Relaxed structures from a DFT study of Li on Ge's site in GeSi (F-43m)

They can include metastable forms and reference structures, such as a clean host or a free molecule. Learned potentials proposed many of the starting structures, and made any amorphous part.

A periodic cell (Ge63LiSi64, charge -2, atomic moments summing to 0.5 μB), relaxed in r2SCAN:
128
Lattice="-11.0936 0 11.0936 0 11.0936 11.0936 -11.0936 11.0936 0" pbc="T T T"
Li -9.803 9.807 1.29
Ge -8.317 5.549 2.776
Si -12.484 12.485 4.135
Si -4.159 4.165 4.152
Si -6.932 6.943 4.162
Si -9.704 9.718 4.152
Ge -2.773 2.77 5.541
Ge -5.546 5.545 5.548
Ge -13.876 8.327 5.547
Ge -8.313 8.336 5.549
Ge -11.101 11.103 5.537
Ge -11.1 5.534 5.57
Si -6.941 4.165 6.935
Si -9.703 6.941 6.93
Si -4.163 6.942 6.931
Si -12.476 9.709 6.932
Si -6.913 9.716 6.937
Si -15.255 12.482 6.932
Si -9.702 12.477 6.933
Si -12.481 15.255 6.93
Ge -5.552 2.769 8.321
Ge -8.326 5.548 8.328
Ge -2.775 5.546 8.318
Ge -16.64 8.327 8.311
Ge -11.091 8.323 8.326
Ge -5.523 8.336 8.338
Ge -13.866 11.093 8.321
Ge -8.308 11.098 8.325
Ge -11.095 13.863 8.317
Ge -8.315 16.626 8.31
Si -4.095 9.768 9.641
Si -9.753 4.139 9.664
Si -12.479 6.929 9.709
Si -6.929 6.941 9.699
Si -15.255 9.709 9.711
Si -9.696 9.71 9.709
Si -18.051 12.485 9.703
Si -12.476 12.478 9.711
Si -6.907 12.484 9.709
Si -15.257 15.254 9.707
Si -9.705 15.251 9.708
Si -12.485 18.044 9.701
Ge -8.366 2.766 11.082
Ge -16.617 5.533 11.087
Ge -11.089 5.537 11.099
Ge -5.557 5.541 11.096
Ge -13.862 8.323 11.097
Ge -8.31 8.319 11.1
Ge -2.79 8.34 11.081
Ge -16.649 11.103 11.086
Ge -11.088 11.089 11.099
Ge -5.51 11.082 11.082
Ge -13.87 13.863 11.092
Ge -8.311 13.862 11.092
Ge -11.103 16.642 11.084
Si -12.524 4.141 12.436
Si -20.922 12.426 12.359
Si -4.094 12.518 12.401
Si -12.455 20.881 12.38
Si -15.257 6.941 12.484
Si -9.706 6.932 12.48
Si -18.034 9.718 12.483
Si -12.478 9.71 12.492
Si -6.917 9.716 12.476
Si -15.254 12.477 12.486
Si -9.702 12.485 12.485
Si -18.045 15.233 12.473
Si -12.479 15.251 12.482
Si -6.926 15.259 12.478
Si -15.249 18.026 12.476
Si -9.711 18.027 12.476
Ge -11.106 2.767 13.82
Ge -2.771 11.099 13.829
Ge -5.522 13.861 13.843
Ge -13.859 5.549 13.862
Ge -16.638 8.336 13.874
Ge -11.086 8.319 13.877
Ge -13.862 11.097 13.881
Ge -8.316 11.088 13.871
Ge -19.405 11.189 13.875
Ge -16.637 13.871 13.87
Ge -11.095 13.863 13.876
Ge -19.414 16.631 13.867
Ge -13.877 16.626 13.871
Ge -16.64 19.405 13.868
Ge -11.166 19.404 13.874
Si -20.808 15.233 15.235
Si -15.249 20.809 15.237
Si -12.487 6.94 15.258
Si -15.25 9.715 15.275
Si -9.711 9.716 15.27
Si -17.985 12.487 15.295
Si -12.478 12.484 15.281
Si -6.936 12.488 15.252
Si -15.237 15.23 15.279
Si -9.709 15.26 15.261
Si -18.022 18.015 15.258
Si -12.499 18.003 15.279
Ge -11.091 5.54 16.631
Ge -5.55 11.093 16.637
Ge -19.41 13.871 16.643
Ge -16.633 16.629 16.646
Ge -19.413 19.405 16.641
Ge -13.848 8.334 16.663
Ge -16.587 11.123 16.694
Ge -11.105 11.081 16.678
Ge -13.865 13.847 16.695
Ge -8.345 13.861 16.666
Si -18.001 15.231 18.042
Si -20.804 18.025 18.032
Si -15.247 18.022 18.034
Si -18.043 20.81 18.031
Si -12.547 9.766 18.091
Si -15.135 12.393 18.146
Si -9.787 12.518 18.093
Si -12.442 15.214 18.083
Ge -11.106 8.339 19.397
Ge -8.358 11.099 19.416
Ge -16.587 13.847 19.415
Ge -13.864 16.626 19.417
Ge -11.27 13.743 19.606
Ge -13.571 11.296 19.706
Si -15.197 15.212 20.837
Si -18.001 18.004 20.781
Si -20.901 20.881 20.825
Si -11.354 11.296 21.928
Ge -13.674 13.744 22.014
Ge -19.406 19.404 22.116

A periodic cell (Ge63LiSi64, atomic moments summing to 0.4 μB), relaxed in r2SCAN:
128
Lattice="-11.0936 0 11.0936 0 11.0936 11.0936 -11.0936 11.0936 0" pbc="T T T"
Ge -8.299 8.297 0.018
Ge -2.768 0.023 2.774
Ge -2.765 5.525 2.768
Ge -11.076 8.289 2.813
Ge -5.543 8.306 2.778
Si -4.159 4.151 4.161
Si -6.931 6.923 4.167
Si -9.688 9.706 4.17
Si -12.466 12.485 4.164
Ge -5.544 0.007 5.548
Ge -2.77 8.31 5.548
Ge -11.089 11.087 5.548
Ge -5.548 11.088 5.548
Ge -13.865 13.861 5.549
Ge -8.319 13.859 5.544
Ge -11.097 16.625 5.542
Ge -5.546 5.533 5.553
Ge -13.86 8.315 5.554
Ge -8.315 8.308 5.556
Si -6.937 4.148 6.939
Si -9.704 6.921 6.94
Si -4.16 6.926 6.936
Si -12.473 9.704 6.941
Si -6.929 9.698 6.938
Si -15.25 12.476 6.942
Si -9.702 12.472 6.936
Si -12.479 15.244 6.938
Ge -8.331 0.018 8.325
Ge -8.327 5.527 8.331
Ge -16.644 8.32 8.33
Ge -11.092 8.306 8.325
Ge -5.542 8.314 8.327
Ge -0.012 8.305 8.302
Ge -13.867 11.084 8.327
Ge -8.317 11.084 8.324
Ge -16.647 13.854 8.329
Ge -11.09 13.856 8.324
Ge -13.869 16.627 8.322
Ge -8.32 16.637 8.325
Si -9.721 4.128 9.704
Si -12.477 6.92 9.712
Si -6.936 6.924 9.706
Si -15.252 9.701 9.719
Si -9.707 9.698 9.709
Si -4.15 9.722 9.69
Si -18.036 12.476 9.726
Si -12.479 12.473 9.712
Si -6.929 12.474 9.704
Si -15.257 15.243 9.71
Si -9.704 15.243 9.712
Si -12.482 18.013 9.709
Ge -11.095 5.523 11.095
Ge -13.865 8.305 11.097
Ge -8.321 8.309 11.095
Ge -2.78 8.32 11.085
Ge -16.647 11.081 11.103
Ge -11.093 11.083 11.098
Ge -5.541 11.089 11.092
Ge -19.447 13.836 11.117
Ge -13.87 13.855 11.098
Ge -8.316 13.855 11.096
Ge -16.65 16.624 11.093
Ge -11.092 16.631 11.097
Ge -5.539 16.625 11.097
Li -11.114 22.049 11.079
Si -12.482 4.126 12.472
Si -15.25 6.919 12.486
Si -9.711 6.92 12.476
Si -18.028 9.703 12.502
Si -12.48 9.696 12.483
Si -6.935 9.706 12.475
Si -20.825 12.407 12.476
Si -15.255 12.468 12.486
Si -9.707 12.473 12.483
Si -4.147 12.487 12.457
Si -18.042 15.235 12.482
Si -12.48 15.243 12.483
Si -6.928 15.243 12.482
Si -15.266 18.005 12.484
Si -9.702 18.006 12.491
Si -12.549 20.68 12.598
Ge -22.159 13.844 13.849
Ge -11.093 8.307 13.867
Ge -5.548 8.318 13.861
Ge -19.411 11.116 13.873
Ge -13.867 11.08 13.87
Ge -8.32 11.086 13.87
Ge -16.649 13.854 13.868
Ge -11.094 13.857 13.873
Ge -5.538 13.855 13.863
Ge -19.415 16.634 13.868
Ge -13.866 16.634 13.87
Ge -8.314 16.622 13.875
Si -12.483 6.921 15.251
Si -15.255 9.697 15.259
Si -9.714 9.703 15.254
Si -18.021 12.462 15.266
Si -12.483 12.47 15.257
Si -6.935 12.478 15.253
Si -20.802 15.241 15.251
Si -15.257 15.239 15.254
Si -9.707 15.243 15.261
Si -18.026 18.02 15.256
Si -12.48 17.995 15.282
Si -15.252 20.782 15.259
Ge -8.325 8.318 16.642
Ge -11.1 11.082 16.648
Ge -13.868 13.858 16.645
Ge -16.641 16.633 16.642
Ge -8.327 13.853 16.65
Ge -11.091 16.622 16.654
Si -12.502 9.714 18.037
Si -15.263 12.462 18.016
Si -9.735 12.485 18.038
Si -18.028 15.243 18.031
Si -12.483 15.247 18.031
Si -20.8 18.004 18.014
Si -15.259 18.022 18.032
Si -18.028 20.79 18.028
Ge -13.859 11.146 19.419
Ge -11.148 13.849 19.43
Ge -16.632 13.859 19.411
Ge -13.87 16.636 19.415
Si -20.712 20.679 20.725
Si -12.432 12.41 20.837
Si -15.249 15.244 20.805
Si -18.011 18.002 20.807
Ge -13.843 13.843 22.136

A periodic cell (Ge63LiSi64, charge -3), relaxed in r2SCAN:
128
Lattice="-11.0936 0 11.0936 0 11.0936 11.0936 -11.0936 11.0936 0" pbc="T T T"
Li -9.807 9.807 1.287
Ge -5.536 8.308 2.772
Si -4.158 4.155 4.139
Si -12.478 12.48 4.135
Si -6.928 6.922 4.16
Si -9.701 9.698 4.161
Ge -2.77 2.77 5.536
Ge -5.538 5.532 5.548
Ge -11.098 11.098 5.538
Ge -8.315 8.311 5.553
Si -6.948 4.157 6.928
Si -9.703 6.912 6.933
Si -4.163 6.941 6.926
Si -12.472 9.698 6.934
Si -6.918 9.698 6.933
Si -15.254 12.481 6.932
Si -9.698 12.47 6.933
Si -12.481 15.252 6.932
Ge -5.557 2.771 8.322
Ge -8.336 5.523 8.346
Ge -2.772 5.555 8.32
Ge -11.091 8.303 8.325
Ge -5.527 8.331 8.343
Ge -13.867 11.089 8.32
Ge -8.305 11.09 8.326
Ge -11.088 13.866 8.319
Si -9.779 4.094 9.635
Si -4.095 9.773 9.626
Si -12.474 6.899 9.709
Si -6.932 6.93 9.693
Si -15.252 9.698 9.714
Si -9.7 9.698 9.706
Si -18.052 12.481 9.708
Si -12.477 12.476 9.709
Si -6.898 12.472 9.705
Si -9.697 15.249 9.714
Si -15.254 15.253 9.703
Si -12.481 18.047 9.706
Ge -8.36 2.782 11.08
Ge -11.087 5.502 11.097
Ge -5.548 5.55 11.097
Ge -13.858 8.302 11.092
Ge -8.309 8.314 11.1
Ge -2.779 8.362 11.074
Ge -16.649 11.099 11.088
Ge -11.088 11.089 11.097
Ge -5.494 11.089 11.091
Ge -13.868 13.866 11.097
Ge -8.302 13.854 11.09
Ge -11.098 16.644 11.088
Si -12.546 4.084 12.396
Si -20.885 12.444 12.397
Si -4.077 12.55 12.39
Si -12.441 20.888 12.391
Si -15.247 6.908 12.479
Si -9.717 6.925 12.47
Si -18.024 9.696 12.481
Si -12.48 9.698 12.484
Si -6.917 9.721 12.467
Si -15.253 12.47 12.486
Si -9.699 12.478 12.486
Si -18.041 15.244 12.472
Si -12.473 15.25 12.487
Si -6.912 15.245 12.477
Si -15.24 18.044 12.47
Si -9.698 18.02 12.482
Ge -11.105 2.783 13.829
Ge -13.832 5.517 13.843
Ge -2.778 11.11 13.825
Ge -5.518 13.832 13.839
Ge -8.321 5.551 13.868
Ge -11.087 8.316 13.878
Ge -5.545 8.326 13.866
Ge -13.86 11.091 13.879
Ge -8.312 11.087 13.877
Ge -19.395 11.16 13.882
Ge -16.637 13.875 13.867
Ge -11.096 13.856 13.881
Ge -13.877 16.636 13.867
Ge -8.313 16.625 13.867
Ge -11.163 19.394 13.881
Si -20.809 15.245 15.243
Si -15.241 20.813 15.24
Si -12.492 6.928 15.252
Si -15.251 9.697 15.264
Si -9.722 9.725 15.273
Si -17.993 12.487 15.286
Si -12.48 12.474 15.285
Si -6.929 12.493 15.253
Si -15.239 15.237 15.275
Si -9.704 15.247 15.265
Si -18.025 18.031 15.258
Si -12.49 17.991 15.286
Ge -11.09 5.553 16.642
Ge -8.324 8.329 16.645
Ge -5.552 11.091 16.64
Ge -19.412 13.875 16.643
Ge -16.638 16.64 16.643
Ge -13.875 19.414 16.642
Ge -13.84 8.334 16.658
Ge -16.604 11.105 16.672
Ge -11.099 11.096 16.697
Ge -8.342 13.836 16.662
Ge -13.862 13.859 16.69
Ge -11.112 16.6 16.674
Si -18.005 15.236 18.042
Si -20.812 18.048 18.045
Si -15.238 18.01 18.042
Si -18.047 20.816 18.047
Si -12.566 9.781 18.096
Si -15.171 12.406 18.105
Si -9.793 12.562 18.104
Si -12.414 15.169 18.11
Ge -11.118 8.367 19.411
Ge -8.372 11.117 19.414
Ge -16.588 13.857 19.416
Ge -19.413 16.636 19.403
Ge -13.861 16.594 19.416
Ge -16.639 19.415 19.406
Ge -13.628 11.321 19.664
Ge -11.335 13.63 19.678
Si -17.989 17.985 20.789
Si -20.902 20.898 20.846
Si -15.153 15.154 20.862
Ge -13.583 13.597 21.932
Si -11.321 11.321 21.98
Ge -19.398 19.396 22.108
Ge -16.592 16.591 22.161

A periodic cell (Ge63LiSi64, charge -1), relaxed in r2SCAN:
128
Lattice="-11.0936 0 11.0936 0 11.0936 11.0936 -11.0936 11.0936 0" pbc="T T T"
Li -9.784 9.773 1.319
Ge -5.513 2.761 2.759
Ge -8.307 5.541 2.785
Ge -5.549 8.326 2.784
Si -12.483 12.49 4.146
Si -4.162 4.171 4.16
Si -6.931 6.938 4.174
Si -9.707 9.714 4.176
Ge -5.553 0.005 5.548
Ge -2.775 2.778 5.545
Ge -11.102 11.112 5.548
Ge -11.091 5.535 5.571
Ge -5.551 5.542 5.561
Ge -13.879 8.336 5.556
Ge -8.308 8.326 5.564
Si -6.957 4.163 6.943
Si -9.71 6.939 6.945
Si -4.159 6.943 6.936
Si -12.477 9.714 6.939
Si -15.258 12.488 6.935
Si -9.698 12.483 6.939
Si -12.478 15.256 6.932
Si -6.915 9.719 6.953
Ge -5.558 2.776 8.324
Ge -8.359 5.524 8.34
Ge -2.773 5.548 8.322
Ge -16.642 8.336 8.314
Ge -11.098 8.326 8.332
Ge -5.506 8.35 8.34
Ge -13.871 11.102 8.323
Ge -8.305 11.109 8.335
Ge -11.09 13.873 8.324
Si -9.816 4.095 9.673
Si -12.483 6.928 9.712
Si -6.935 6.938 9.703
Si -15.256 9.712 9.714
Si -9.7 9.715 9.708
Si -4.065 9.791 9.681
Si -18.055 12.485 9.704
Si -12.477 12.484 9.711
Si -6.898 12.489 9.713
Si -15.259 15.256 9.708
Si -9.695 15.254 9.715
Si -12.479 18.037 9.704
Ge -8.374 2.769 11.074
Ge -16.604 5.524 11.092
Ge -11.109 5.529 11.107
Ge -5.558 5.545 11.097
Ge -13.866 8.324 11.098
Ge -8.307 8.331 11.096
Ge -2.772 8.333 11.091
Ge -16.652 11.108 11.087
Ge -11.088 11.099 11.1
Ge -5.483 11.123 11.098
Ge -13.868 13.871 11.097
Ge -8.301 13.869 11.099
Ge -11.095 16.643 11.091
Si -12.556 4.142 12.443
Si -20.929 12.46 12.378
Si -4.065 12.567 12.406
Si -12.465 20.855 12.43
Si -15.255 6.939 12.489
Si -9.71 6.936 12.466
Si -18.03 9.716 12.484
Si -12.48 9.712 12.485
Si -6.902 9.73 12.461
Si -15.256 12.48 12.485
Si -9.696 12.487 12.483
Si -18.059 15.242 12.469
Si -12.474 15.254 12.485
Si -6.913 15.256 12.489
Si -15.255 18.034 12.478
Si -9.702 18.018 12.489
Ge -11.123 2.792 13.834
Ge -2.778 11.119 13.838
Ge -13.86 5.553 13.87
Ge -8.325 5.554 13.864
Ge -11.086 8.322 13.866
Ge -5.544 8.331 13.866
Ge -13.86 11.103 13.876
Ge -8.3 11.097 13.861
Ge -19.407 11.167 13.887
Ge -16.644 13.879 13.861
Ge -11.09 13.866 13.874
Ge -13.877 16.636 13.865
Ge -11.148 19.381 13.907
Si -9.698 9.716 15.245
Si -20.803 15.244 15.238
Si -15.247 20.819 15.243
Si -12.478 6.939 15.253
Si -15.247 9.713 15.264
Si -17.99 12.505 15.294
Si -12.475 12.485 15.273
Si -6.931 12.495 15.254
Si -15.255 15.252 15.263
Si -9.706 15.255 15.266
Si -18.024 18.031 15.251
Si -12.511 17.998 15.294
Ge -11.088 5.545 16.635
Ge -13.856 8.322 16.644
Ge -8.319 8.325 16.637
Ge -11.076 11.09 16.647
Ge -16.636 16.65 16.644
Ge -16.589 11.103 16.69
Ge -19.408 13.882 16.652
Ge -13.861 13.879 16.659
Ge -8.342 13.854 16.662
Si -12.489 9.729 18.038
Si -17.991 15.243 18.042
Si -20.791 18.026 18.028
Si -15.249 18.03 18.041
Si -18.048 20.817 18.038
Si -15.156 12.468 18.11
Si -9.788 12.525 18.083
Si -12.462 15.231 18.07
Ge -11.09 8.326 19.405
Ge -8.365 11.109 19.415
Ge -16.58 13.877 19.443
Ge -19.403 16.629 19.406
Ge -13.875 16.626 19.427
Ge -13.603 11.23 19.541
Ge -11.34 13.688 19.558
Si -17.988 17.995 20.783
Si -20.887 20.868 20.83
Si -15.16 15.198 20.879
Si -11.317 11.21 22.01
Ge -13.582 13.683 21.981
Ge -19.391 19.388 22.126

A periodic cell (Ge63LiSi64, charge -2, atomic moments summing to 0.5 μB), relaxed in r2SCAN:
128
Lattice="-11.0936 0 11.0936 0 11.0936 11.0936 -11.0936 11.0936 0" pbc="T T T"
Li -9.791 9.795 1.301
Ge -8.319 5.543 2.778
Ge -5.545 8.323 2.783
Si -12.483 12.487 4.137
Si -4.164 4.169 4.153
Si -6.933 6.932 4.168
Si -9.706 9.711 4.167
Ge -2.775 2.775 5.539
Ge -11.104 11.108 5.541
Ge -11.103 5.522 5.58
Ge -5.543 5.548 5.558
Ge -13.878 8.33 5.552
Ge -8.315 8.322 5.556
Si -6.951 4.166 6.936
Si -9.707 6.929 6.939
Si -4.159 6.951 6.938
Si -12.476 9.709 6.935
Si -6.922 9.713 6.941
Si -15.259 12.485 6.93
Si -9.701 12.477 6.934
Si -12.482 15.256 6.93
Ge -5.558 2.775 8.321
Ge -8.347 5.529 8.343
Ge -2.774 5.551 8.322
Ge -16.637 8.325 8.312
Ge -11.097 8.316 8.327
Ge -5.521 8.35 8.341
Ge -13.87 11.098 8.319
Ge -8.309 11.101 8.33
Ge -11.094 13.868 8.318
Si -9.794 4.096 9.653
Si -12.482 6.917 9.709
Si -6.932 6.937 9.699
Si -15.254 9.708 9.712
Si -9.704 9.708 9.705
Si -4.089 9.786 9.666
Si -18.052 12.485 9.704
Si -12.479 12.48 9.71
Si -6.904 12.485 9.707
Si -15.259 15.256 9.706
Si -9.701 15.252 9.709
Si -12.481 18.045 9.703
Ge -8.362 2.78 11.076
Ge -11.107 5.512 11.097
Ge -5.552 5.552 11.098
Ge -13.866 8.316 11.096
Ge -8.315 8.323 11.095
Ge -2.777 8.349 11.082
Ge -16.65 11.105 11.087
Ge -11.09 11.095 11.099
Ge -5.5 11.113 11.099
Ge -13.87 13.869 11.095
Ge -8.309 13.865 11.094
Ge -11.101 16.643 11.086
Si -12.562 4.104 12.411
Si -20.905 12.457 12.38
Si -4.091 12.568 12.409
Si -12.456 20.882 12.399
Si -15.256 6.93 12.488
Si -9.72 6.927 12.464
Si -18.027 9.711 12.485
Si -12.482 9.707 12.485
Si -6.917 9.725 12.464
Si -15.256 12.477 12.487
Si -9.702 12.485 12.486
Si -18.048 15.247 12.471
Si -12.478 15.253 12.486
Si -6.923 15.255 12.486
Si -15.248 18.042 12.475
Si -9.708 18.024 12.482
Ge -11.117 2.786 13.825
Ge -2.781 11.12 13.826
Ge -13.849 5.534 13.853
Ge -8.326 5.554 13.863
Ge -11.089 8.32 13.87
Ge -5.547 8.331 13.864
Ge -13.863 11.098 13.879
Ge -8.311 11.093 13.868
Ge -19.403 11.169 13.885
Ge -16.639 13.881 13.865
Ge -11.096 13.864 13.879
Ge -5.523 13.852 13.85
Ge -13.878 16.64 13.867
Ge -11.16 19.398 13.891
Si -6.93 12.496 15.249
Si -20.81 15.246 15.235
Si -15.242 20.817 15.237
Si -12.488 6.935 15.252
Si -15.251 9.711 15.27
Si -9.713 9.72 15.258
Si -17.992 12.503 15.29
Si -12.48 12.482 15.28
Si -15.246 15.248 15.27
Si -9.707 15.254 15.268
Si -18.024 18.03 15.251
Si -12.501 17.998 15.288
Ge -11.09 5.551 16.636
Ge -8.32 8.326 16.637
Ge -5.552 11.095 16.635
Ge -19.415 13.881 16.646
Ge -16.639 16.646 16.645
Ge -13.846 8.336 16.656
Ge -16.601 11.109 16.685
Ge -11.086 11.097 16.669
Ge -8.332 13.849 16.654
Ge -13.861 13.874 16.677
Si -18.005 15.243 18.041
Si -20.803 18.039 18.033
Si -15.24 18.015 18.042
Si -18.041 20.812 18.038
Si -12.52 9.765 18.075
Si -15.169 12.45 18.108
Si -9.769 12.543 18.077
Si -12.432 15.192 18.097
Ge -11.1 8.347 19.408
Ge -8.358 11.11 19.408
Ge -16.591 13.875 19.429
Ge -19.412 16.636 19.403
Ge -13.865 16.604 19.425
Ge -13.626 11.283 19.611
Ge -11.304 13.646 19.603
Si -17.99 17.992 20.785
Si -20.88 20.877 20.834
Si -15.169 15.183 20.877
Si -11.302 11.264 21.976
Ge -13.612 13.625 21.951
Ge -19.39 19.392 22.12
Ge -16.605 16.61 22.179

A periodic cell (Ge63LiSi64, charge +1), relaxed in r2SCAN:
128
Lattice="-11.0936 0 11.0936 0 11.0936 11.0936 -11.0936 11.0936 0" pbc="T T T"
Ge -5.534 5.526 0.008
Ge -8.279 8.279 0.025
Ge -0.005 2.726 2.729
Ge -8.355 11.098 2.741
Ge -2.802 0.028 2.805
Ge -2.772 5.535 2.775
Ge -11.067 8.273 2.823
Ge -5.54 8.306 2.783
Si -4.16 4.15 4.16
Si -6.929 6.92 4.165
Si -9.69 9.698 4.176
Si -12.472 12.477 4.176
Ge -5.549 0.009 5.547
Ge -0.011 5.522 5.53
Ge -5.556 11.084 5.539
Ge -8.33 13.844 5.532
Ge -11.087 5.526 5.56
Ge -5.543 5.534 5.551
Ge -13.864 8.311 5.555
Ge -8.311 8.304 5.556
Ge -2.771 8.314 5.555
Ge -11.092 11.077 5.551
Ge -13.867 13.865 5.551
Si -6.934 4.15 6.935
Si -9.705 6.922 6.939
Si -4.158 6.926 6.938
Si -12.478 9.699 6.942
Si -6.929 9.697 6.938
Si -15.25 12.474 6.939
Si -9.707 12.466 6.937
Si -12.48 15.246 6.939
Ge -8.296 0.029 8.291
Ge -8.319 5.534 8.323
Ge -16.635 8.312 8.325
Ge -11.093 8.306 8.323
Ge -5.539 8.315 8.325
Ge -0.009 8.321 8.313
Ge -13.865 11.086 8.324
Ge -8.321 11.08 8.322
Ge -16.639 13.864 8.322
Ge -11.093 13.856 8.32
Ge -5.544 13.85 8.317
Ge -13.865 16.635 8.325
Ge -8.323 16.624 8.317
Si -9.717 4.144 9.696
Si -12.48 6.922 9.71
Si -6.936 6.928 9.704
Si -15.248 9.699 9.711
Si -9.71 9.697 9.708
Si -4.151 9.722 9.696
Si -18.017 12.477 9.716
Si -12.479 12.472 9.709
Si -6.936 12.47 9.705
Si -15.25 15.245 9.709
Si -9.707 15.238 9.709
Si -12.472 18.015 9.716
Li -11.238 21.863 10.962
Ge -8.373 2.723 11.089
Ge -11.098 5.526 11.092
Ge -5.564 5.523 11.084
Ge -13.866 8.307 11.095
Ge -8.324 8.308 11.092
Ge -2.775 8.325 11.088
Ge -16.64 11.078 11.096
Ge -11.094 11.084 11.094
Ge -5.549 11.083 11.092
Ge -13.868 13.855 11.095
Ge -8.318 13.855 11.095
Ge -11.093 16.623 11.097
Si -20.878 12.377 12.413
Si -12.492 4.143 12.474
Si -15.25 6.924 12.484
Si -9.716 6.923 12.472
Si -18.016 9.699 12.497
Si -12.481 9.698 12.478
Si -6.942 9.702 12.475
Si -15.253 12.467 12.48
Si -9.709 12.473 12.479
Si -4.161 12.48 12.46
Si -18.053 15.216 12.476
Si -12.481 15.236 12.482
Si -6.932 15.241 12.48
Si -15.274 17.995 12.494
Si -9.703 17.995 12.485
Si -12.593 20.654 12.678
Ge -8.335 5.526 13.853
Ge -11.097 8.309 13.865
Ge -5.561 8.311 13.861
Ge -13.867 11.081 13.867
Ge -8.323 11.087 13.866
Ge -16.657 13.843 13.859
Ge -11.094 13.855 13.87
Ge -5.542 13.858 13.863
Ge -13.871 16.621 13.868
Ge -8.312 16.622 13.875
Si -9.714 9.703 15.246
Si -18.041 12.45 15.243
Si -6.937 12.477 15.248
Si -20.807 15.219 15.231
Si -18.035 18 15.247
Si -12.484 6.928 15.252
Si -15.251 9.698 15.258
Si -12.485 12.47 15.252
Si -15.267 15.228 15.252
Si -9.708 15.242 15.254
Si -12.494 17.982 15.287
Si -15.273 20.767 15.27
Ge -8.328 8.311 16.627
Ge -11.097 11.086 16.639
Ge -13.873 13.851 16.643
Ge -8.323 13.86 16.643
Ge -16.647 16.625 16.638
Si -12.493 9.722 18.033
Si -15.266 12.459 18.015
Si -9.728 12.486 18.023
Si -18.031 15.227 18.018
Si -12.489 15.245 18.022
Si -20.791 17.995 18.004
Si -15.257 18.009 18.026
Si -18.015 20.767 18.01
Ge -13.848 11.142 19.433
Ge -11.127 13.862 19.419
Ge -13.867 16.631 19.416
Si -20.617 20.658 20.681
Si -12.433 12.466 20.838
Si -15.255 15.24 20.794
Si -17.998 17.983 20.788
Ge -13.857 13.855 22.158

A periodic cell (Ge26LiSi27, charge +1), relaxed in r2SCAN:
54
Lattice="-8.3202 0 8.3202 0 8.3202 8.3202 -8.3202 8.3202 0" pbc="T T T"
Ge -2.783 0.067 2.743
Ge -2.778 5.494 2.748
Ge -0.008 2.795 2.801
Ge -5.467 8.229 2.862
Si -4.188 4.142 4.141
Si -6.957 6.908 4.189
Si -9.715 9.714 4.174
Ge -5.586 0.068 5.542
Ge -2.793 2.786 5.539
Ge -8.331 8.322 5.55
Ge -2.82 8.277 5.508
Ge -5.579 5.496 5.551
Ge -5.567 11.105 5.55
Si -6.989 4.123 6.928
Si -9.72 6.937 6.928
Si -4.209 6.92 6.909
Si -12.479 9.712 6.935
Si -6.957 9.718 6.93
Si -9.729 12.494 6.921
Ge -5.541 2.791 8.311
Ge -8.34 5.539 8.308
Ge -2.762 5.603 8.295
Ge -11.1 8.32 8.316
Ge -5.575 8.317 8.299
Ge -8.344 11.112 8.306
Li -8.198 0.55 8.434
Si -9.712 4.121 9.666
Si -12.461 6.908 9.693
Si -6.964 6.941 9.684
Si -9.722 9.718 9.69
Si -4.197 9.721 9.671
Si -12.473 12.519 9.719
Si -6.957 12.498 9.687
Si -9.698 15.292 9.682
Si -14.968 9.835 10.009
Ge -5.571 5.58 11.081
Ge -8.35 8.319 11.071
Ge -11.103 11.107 11.078
Ge -5.58 11.105 11.063
Ge -8.342 13.899 11.065
Si -9.741 6.921 12.435
Si -6.974 9.724 12.444
Si -12.47 9.734 12.498
Si -15.248 12.52 12.506
Si -9.732 12.5 12.463
Si -12.498 15.262 12.469
Ge -8.386 11.074 13.846
Ge -8.357 5.599 13.878
Ge -11.116 13.89 13.853
Si -9.779 9.61 15.173
Si -12.496 12.494 15.238
Si -15.288 15.284 15.253
Ge -11.108 11.069 16.59
Ge -13.903 13.903 16.626
